Relaxed structures: BaSrGe3

Films of BaSrGe3 were cut with (001) or (100) faces. Each has the bulk's composition, and bare surfaces. Indices refer to the conventional cell of the ordered crystal (Cmcm). The in-plane lattice was held at the bulk's, and all atoms relaxed.

BaSrGe3 (Cmcm), relaxed in PBEsol:
{"group": "Cmcm", "cell": {"a": 4.856, "b": 26.959, "c": 4.198}, "sites": [["Ba", "4c", 0, 0.0738, 0.75], ["Ge", "4c", 0, 0.3218, 0.25], ["Ge", "4c", 0, 0.3773, 0.75], ["Ge", "4c", 0, 0.4744, 0.75], ["Sr", "4c", 0, 0.2022, 0.25]]}

BaSrGe3 (Cmcm), relaxed in r2SCAN+D3(BJ)-ATM:
{"group": "Cmcm", "cell": {"a": 4.91, "b": 27.198, "c": 4.204}, "sites": [["Ba", "4c", 0, 0.074, 0.75], ["Ge", "4c", 0, 0.3214, 0.25], ["Ge", "4c", 0, 0.3767, 0.75], ["Ge", "4c", 0, 0.4747, 0.75], ["Sr", "4c", 0, 0.2021, 0.25]]}

The (001) surface of BaSrGe3 (Cmcm), 10.5 Å film, relaxed in r2SCAN:
25
Lattice="13.9468 0.0087 0 -0.8732 4.8486 0 0 0 21.3954" pbc="T T F"
Ba 2.006 0.361 6.18
Ge 12.873 2.318 6.374
Sr 7.786 3.905 6.408
Ge 10.386 1.87 6.466
Ge 4.109 3.243 6.467
Sr 5.43 0.978 8.492
Ge 8.828 1.59 8.533
Ge 0.233 2.545 8.488
Ge 2.767 3.001 8.497
Ba 11.131 4.507 8.589
Ba 1.91 0.344 10.698
Ge 10.144 1.827 10.698
Ge 12.953 2.333 10.698
Ge 4.047 3.232 10.698
Sr 7.581 3.868 10.698
Ba 11.131 4.507 12.806
Sr 5.43 0.978 12.903
Ge 8.828 1.59 12.862
Ge 0.233 2.545 12.908
Ge 2.767 3.001 12.899
Ge 10.386 1.87 14.93
Ge 4.109 3.243 14.928
Ge 12.873 2.318 15.022
Sr 7.786 3.905 14.987
Ba 2.006 0.361 15.215

The (001) surface of BaSrGe3 (Cmcm), 10.5 Å film, relaxed in PBEsol:
25
Lattice="13.6958 -0.0004 0 -0.8606 4.7787 0 0 0 21.3954" pbc="T T F"
Ba 1.976 0.356 6.255
Ge 12.626 2.274 6.356
Sr 7.572 3.83 6.446
Ge 10.155 1.829 6.451
Ge 4.058 3.198 6.494
Sr 5.341 0.962 8.542
Ge 0.194 2.502 8.492
Ge 2.718 2.956 8.536
Ge 8.716 1.57 8.563
Ba 10.927 4.435 8.564
Ba 1.871 0.337 10.698
Ge 10.077 1.815 10.698
Ge 12.672 2.282 10.698
Ge 4.022 3.191 10.698
Sr 7.469 3.812 10.698
Ge 8.716 1.57 12.833
Ba 10.927 4.435 12.831
Sr 5.341 0.962 12.853
Ge 0.194 2.502 12.904
Ge 2.718 2.956 12.86
Ge 10.155 1.829 14.945
Ge 4.058 3.198 14.901
Sr 7.572 3.83 14.949
Ge 12.626 2.274 15.039
Ba 1.976 0.356 15.14

The (100) surface of BaSrGe3 (Cmcm), 9.7 Å film, relaxed in r2SCAN:
40
Lattice="27.455 0 0 0 4.2223 0 0 0 20.2829" pbc="T T F"
Ba 16.343 1.056 5.9
Ba 11.112 3.167 5.9
Sr 7.331 1.056 6.204
Sr 20.124 3.167 6.204
Ge 24.489 1.056 6.804
Ge 2.966 3.167 6.804
Ge 4.234 1.056 7.243
Ge 23.221 3.167 7.243
Ge 26.803 1.056 7.546
Ge 0.652 3.167 7.546
Ge 13.019 1.056 7.705
Ge 14.436 3.167 7.705
Ge 9.992 1.056 8.181
Ge 17.463 3.167 8.181
Ge 19.001 1.056 8.377
Ge 8.454 3.167 8.377
Sr 22.085 1.056 9.326
Sr 5.37 3.167 9.326
Ba 1.951 1.056 9.976
Ba 25.504 3.167 9.976
Ba 15.678 1.056 10.307
Ba 11.777 3.167 10.307
Sr 8.357 1.056 10.957
Sr 19.098 3.167 10.957
Ge 5.274 1.056 11.906
Ge 22.181 3.167 11.906
Ge 23.719 1.056 12.102
Ge 3.736 3.167 12.102
Ge 26.746 1.056 12.578
Ge 0.709 3.167 12.578
Ge 13.076 1.056 12.737
Ge 14.379 3.167 12.737
Ge 17.962 1.056 13.04
Ge 9.493 3.167 13.04
Ge 10.762 1.056 13.479
Ge 16.693 3.167 13.479
Sr 21.058 1.056 14.079
Sr 6.397 3.167 14.079
Ba 2.616 1.056 14.382
Ba 24.839 3.167 14.382

The (100) surface of BaSrGe3 (Cmcm), 9.7 Å film, relaxed in PBEsol:
40
Lattice="26.9578 0 0 0 4.1986 0 0 0 20.2829" pbc="T T F"
Ba 15.859 1.05 6.091
Ba 11.099 3.149 6.091
Sr 7.39 1.05 6.314
Sr 19.568 3.149 6.314
Ge 23.941 1.05 6.611
Ge 3.017 3.149 6.611
Ge 4.266 1.05 7.162
Ge 22.692 3.149 7.162
Ge 26.294 1.05 7.31
Ge 0.664 3.149 7.31
Ge 12.755 1.05 8.076
Ge 14.203 3.149 8.076
Ge 9.97 1.05 8.358
Ge 16.987 3.149 8.358
Ge 18.522 1.05 8.498
Ge 8.436 3.149 8.498
Sr 21.649 1.05 9.257
Sr 5.309 3.149 9.257
Ba 1.92 1.05 9.695
Ba 25.038 3.149 9.695
Ba 15.399 1.05 10.588
Ba 11.559 3.149 10.588
Sr 8.17 1.05 11.026
Sr 18.788 3.149 11.026
Ge 5.043 1.05 11.785
Ge 21.915 3.149 11.785
Ge 23.449 1.05 11.925
Ge 3.508 3.149 11.925
Ge 26.233 1.05 12.207
Ge 0.724 3.149 12.207
Ge 12.815 1.05 12.973
Ge 14.143 3.149 12.973
Ge 17.745 1.05 13.121
Ge 9.213 3.149 13.121
Ge 10.462 1.05 13.672
Ge 16.496 3.149 13.672
Sr 20.869 1.05 13.969
Sr 6.089 3.149 13.969
Ba 2.38 1.05 14.191
Ba 24.577 3.149 14.191

The (100) surface of BaSrGe3 (Cmcm), 9.7 Å film, relaxed in r2SCAN+D3(BJ)-ATM:
40
Lattice="27.1966 0 0 0 4.204 0 0 0 20.2829" pbc="T T F"
Ba 16.149 1.051 5.907
Ba 11.048 3.153 5.907
Sr 7.297 1.051 6.208
Sr 19.899 3.153 6.208
Ge 24.234 1.051 6.773
Ge 2.962 3.153 6.773
Ge 4.222 1.051 7.234
Ge 22.975 3.153 7.234
Ge 26.547 1.051 7.498
Ge 0.65 3.153 7.498
Ge 12.884 1.051 7.777
Ge 14.313 3.153 7.777
Ge 9.936 1.051 8.204
Ge 17.261 3.153 8.204
Ge 18.798 1.051 8.392
Ge 8.398 3.153 8.392
Sr 21.869 1.051 9.322
Sr 5.327 3.153 9.322
Ba 1.929 1.051 9.927
Ba 25.268 3.153 9.927
Ba 15.527 1.051 10.356
Ba 11.669 3.153 10.356
Sr 8.271 1.051 10.961
Sr 18.925 3.153 10.961
Ge 5.2 1.051 11.891
Ge 21.997 3.153 11.891
Ge 23.534 1.051 12.079
Ge 3.662 3.153 12.079
Ge 26.482 1.051 12.506
Ge 0.714 3.153 12.506
Ge 12.948 1.051 12.785
Ge 14.248 3.153 12.785
Ge 17.82 1.051 13.049
Ge 9.376 3.153 13.049
Ge 10.636 1.051 13.51
Ge 16.561 3.153 13.51
Sr 20.896 1.051 14.075
Sr 6.301 3.153 14.075
Ba 2.55 1.051 14.376
Ba 24.646 3.153 14.376
